Relaxed structures: AuBNCl

In AuBNCl, every Cl atom was replaced by Br or I. Each began in the structure of AuBNCl, and the atoms and the lattice relaxed within its symmetry.

AuBNBr (P3m1), held on the lattice of AuBNCl, relaxed in rev-vdW-DF2 (VASP):
{"group": "P3m1", "cell": {"a": 3.168, "c": 6.766}, "sites": [["Au", "1c", "2/3", "1/3", 0.4818], ["B", "1b", "1/3", "2/3", 0.0907], ["Br", "1c", "2/3", "1/3", 0.8956], ["N", "1b", "1/3", "2/3", 0.2819]]}
